Tetragonal PbSnF2Cl2 from first principles

The starting structure is that of PbFBr (P4/nmm), with Br replaced by Cl and half of the Pb replaced by Sn in one ordered arrangement.

How was it computed?
VASP relaxed the cell in r2SCAN, with PBE PAW potentials (F, Cl, Sn_d, Pb_d), a 520 eV cutoff, Gaussian smearing of 0.02 eV. That geometry also served for the hybrid HSE06@PBE (GPAW). A copy was also relaxed with LDA (VASP).

Computing times, on virtual CPUs of a shared server
Method | k-points | One run
r2SCAN (VASP) | 6×6×3 | not given
r2SCAN (GPAW) | 6×6×3 | 1.9 min on 2 CPUs
LDA (VASP) | 6×6×3 | not given
GLLB-SC (GPAW) | 6×6×3 | 28 s on 2 CPUs
HSE06@PBE (GPAW) | 3×3×2 | 30 s on 2 CPUs
One run is the wall time to compute the 6-atom cell from scratch, at fixed geometry with those k-points, plus any analysis of its bands, orbitals and charges, which differs between methods.

A machine-learned potential finds that this structure, once disturbed, distorts and gains at least 8 meV per atom. The HSE06@PBE k-mesh misses a band edge, which was reached by a step of 0.24 eV along the r2SCAN bands. Spin-orbit coupling is left out of the properties listed below, though the crystal holds Pb.

What does the calculation predict?
Property | r2SCAN | HSE06@PBE | LDA
Band gap (eV) | 2.93 | 3.53 | 2.33
Formation energy (eV/atom) | −1.897 | n/a | −1.918
Volume per atom (Å³) | 20.02 | n/a | 18.63
Harmonic-mean electron mass (m_e) | 0.448 | n/a | 0.402
Harmonic-mean hole mass (m_e) | n/a | n/a | 1.06
Highest TO phonon at Γ (cm⁻¹) | n/a | n/a | 296

In r2SCAN the gap is indirect; the valence edge is mainly Cl p and Sn s; the conduction edge is mainly Sn p and Pb p. GLLB-SC in the program GPAW disagrees on the band gap, giving 4.45 eV.

What is known of its stability?
At 0 K, LDA finds a vibration that is very soft or unstable.

Where are the atoms?
The crystal is tetragonal, P4mm (No. 99), with a = 4.062 Å, c = 7.279 Å. Its sites are F 2c (0, 1/2, 0.005); Cl 1b (1/2, 1/2, 0.658), 1a (0, 0, 0.355); Sn 1b (1/2, 1/2, 0.191); Pb 1a (0, 0, 0.785). Sn has 4 Cl at 3.11 and 4 F at 2.44 Å.